Relaxed structures: InAl3As3Sb

One point defect at a time was put into InAl3As3Sb: As-on-Al antisite (next to 2 As and 2 Sb); As vacancy (next to 2 Al and 2 In). The perfect cell has 48 atoms. Its lattice was held, and the atoms relaxed.

InAl3As3Sb (C2), relaxed in r2SCAN:
{"group": "C2", "cell": {"a": 8.359, "b": 11.817, "c": 4.175, "beta": 90.0}, "sites": [["Al", "2b", 0, 0.51, 0.5], ["Al", "4c", 0.2403, 0.7454, 0.0002], ["As", "2a", 0, 0.8646, 0], ["As", "4c", 0.2407, 0.6302, 0.5002], ["In", "2b", 0, 0.9997, 0.5], ["Sb", "2a", 0, 0.3745, 0]]}

InAl3As3Sb (C2), relaxed in PBEsol:
{"group": "C2", "cell": {"a": 8.341, "b": 11.782, "c": 4.17, "beta": 90.0}, "sites": [["Al", "2b", 0, 0.5099, 0.5], ["Al", "4c", 0.2406, 0.7453, 0.0003], ["As", "2a", 0, 0.8649, 0], ["As", "4c", 0.2412, 0.6301, 0.5003], ["In", "2b", 0, 0.9997, 0.5], ["Sb", "2a", 0, 0.3745, 0]]}

A neutral As-on-Al antisite (next to 2 As and 2 Sb) in InAl3As3Sb (C2), 48-atom cell, relaxed in r2SCAN:
{"group": "C2", "cell": {"a": 18.677, "b": 11.817, "c": 11.816, "beta": 108.38}, "sites": [["Al", "2a", 0, 0.0724, 0], ["Al", "4c", 0.0018, 0.3366, 0.254], ["Al", "4c", 0.0047, 0.8396, 0.7574], ["Al", "4c", 0.1629, 0.8383, 0.077], ["Al", "4c", 0.1647, 0.5716, 0.3337], ["Al", "4c", 0.1653, 0.3369, 0.5789], ["Al", "4c", 0.1666, 0.074, 0.8317], ["Al", "4c", 0.1697, 0.3382, 0.0903], ["Al", "4c", 0.1705, 0.8398, 0.5922], ["As", "2b", 0, 0.5691, 0.5], ["As", "4c", 0.0801, 0.9533, 0.1612], ["As", "4c", 0.0831, 0.221, 0.417], ["As", "4c", 0.0834, 0.7189, 0.917], ["As", "4c", 0.0853, 0.4524, 0.1724], ["As", "4c", 0.0862, 0.9548, 0.672], ["As", "4c", 0.0883, 0.4469, 0.6755], ["As", "4c", 0.2451, 0.952, 0.9901], ["As", "4c", 0.2468, 0.4535, 0.4939], ["As", "4c", 0.2495, 0.2187, 0.2499], ["In", "2a", 0, 0.5838, 0], ["In", "2b", 0, 0.0854, 0.5], ["In", "4c", 0.1661, 0.0844, 0.3341], ["In", "4c", 0.17, 0.5848, 0.8397], ["Sb", "4c", 0.0839, 0.2075, 0.9182], ["Sb", "4c", 0.0844, 0.7144, 0.4159], ["Sb", "4c", 0.2478, 0.7071, 0.25]]}

A neutral As-on-Al antisite (next to 2 As and 2 Sb) in InAl3As3Sb (C2), 48-atom cell, relaxed in PBEsol:
{"group": "C2", "cell": {"a": 18.649, "b": 11.782, "c": 11.795, "beta": 108.42}, "sites": [["Al", "2a", 0, 0.0732, 0], ["Al", "4c", 0.003, 0.3368, 0.255], ["Al", "4c", 0.0051, 0.8397, 0.7582], ["Al", "4c", 0.1628, 0.8385, 0.0769], ["Al", "4c", 0.165, 0.3367, 0.5776], ["Al", "4c", 0.1653, 0.5714, 0.3337], ["Al", "4c", 0.1667, 0.0743, 0.8322], ["Al", "4c", 0.17, 0.3384, 0.0903], ["Al", "4c", 0.1706, 0.8396, 0.5931], ["As", "2b", 0, 0.5707, 0.5], ["As", "4c", 0.08, 0.9534, 0.161], ["As", "4c", 0.0833, 0.2194, 0.417], ["As", "4c", 0.0834, 0.7181, 0.9173], ["As", "4c", 0.0857, 0.4526, 0.1722], ["As", "4c", 0.0862, 0.9549, 0.6722], ["As", "4c", 0.0864, 0.4478, 0.672], ["As", "4c", 0.2455, 0.9523, 0.9913], ["As", "4c", 0.2472, 0.4531, 0.4941], ["As", "4c", 0.2494, 0.2177, 0.2497], ["In", "2a", 0, 0.5833, 0], ["In", "2b", 0, 0.0847, 0.5], ["In", "4c", 0.1661, 0.0836, 0.3338], ["In", "4c", 0.1694, 0.5847, 0.8386], ["Sb", "4c", 0.0839, 0.2088, 0.9175], ["Sb", "4c", 0.0848, 0.7144, 0.4155], ["Sb", "4c", 0.248, 0.7078, 0.25]]}

A neutral As vacancy (next to 2 Al and 2 In) in InAl3As3Sb (C2), 48-atom cell, relaxed in r2SCAN:
{"group": "C2", "cell": {"a": 18.677, "b": 11.817, "c": 11.816, "beta": 108.38}, "sites": [["Al", "4c", 0.0713, 0.2607, 0.1407], ["Al", "4c", 0.08, 0.756, 0.6601], ["Al", "4c", 0.0831, 0.9907, 0.4144], ["Al", "4c", 0.0839, 0.4952, 0.9156], ["Al", "4c", 0.0863, 0.252, 0.6774], ["Al", "4c", 0.0901, 0.7518, 0.1785], ["Al", "4c", 0.2443, 0.2535, 0.9922], ["Al", "4c", 0.2487, 0.9894, 0.2497], ["Al", "4c", 0.2496, 0.2539, 0.5004], ["As", "2b", 0, 0.6347, 0.5], ["As", "4c", 0.0041, 0.3718, 0.7586], ["As", "4c", 0.0046, 0.8687, 0.2554], ["As", "4c", 0.1564, 0.1287, 0.8444], ["As", "4c", 0.1632, 0.3733, 0.0741], ["As", "4c", 0.1635, 0.87, 0.5759], ["As", "4c", 0.1696, 0.3676, 0.5914], ["As", "4c", 0.1703, 0.8674, 0.091], ["As", "4c", 0.1726, 0.6316, 0.3368], ["In", "4c", 0.0641, 0.9999, 0.9372], ["In", "4c", 0.0854, 0.499, 0.4174], ["In", "4c", 0.2435, 0.0006, 0.7541], ["Sb", "2a", 0, 0.6284, 0], ["Sb", "2b", 0, 0.1255, 0.5], ["Sb", "4c", 0.1598, 0.1287, 0.3193], ["Sb", "4c", 0.1681, 0.6277, 0.8319]]}

A neutral As vacancy (next to 2 Al and 2 In) in InAl3As3Sb (C2), 48-atom cell, relaxed in PBEsol:
{"group": "C2", "cell": {"a": 18.649, "b": 11.782, "c": 11.795, "beta": 108.42}, "sites": [["Al", "4c", 0.0643, 0.2575, 0.1267], ["Al", "4c", 0.0803, 0.7563, 0.6594], ["Al", "4c", 0.0835, 0.9925, 0.4135], ["Al", "4c", 0.0843, 0.4961, 0.9148], ["Al", "4c", 0.0865, 0.2524, 0.6777], ["Al", "4c", 0.0902, 0.7515, 0.179], ["Al", "4c", 0.244, 0.2541, 0.9923], ["Al", "4c", 0.2478, 0.9909, 0.2506], ["Al", "4c", 0.248, 0.2533, 0.4974], ["As", "2b", 0, 0.6331, 0.5], ["As", "4c", 0.0041, 0.371, 0.7597], ["As", "4c", 0.0046, 0.8688, 0.2555], ["As", "4c", 0.1569, 0.1277, 0.8443], ["As", "4c", 0.1622, 0.3728, 0.0737], ["As", "4c", 0.1636, 0.8705, 0.5752], ["As", "4c", 0.1698, 0.3679, 0.5912], ["As", "4c", 0.1703, 0.8675, 0.0913], ["As", "4c", 0.1734, 0.6313, 0.3382], ["In", "4c", 0.0652, 0.9993, 0.9364], ["In", "4c", 0.0854, 0.4979, 0.4163], ["In", "4c", 0.2443, 0.9992, 0.7543], ["Sb", "2a", 0, 0.6285, 0], ["Sb", "2b", 0, 0.126, 0.5], ["Sb", "4c", 0.1567, 0.1317, 0.3132], ["Sb", "4c", 0.1687, 0.6286, 0.8313]]}
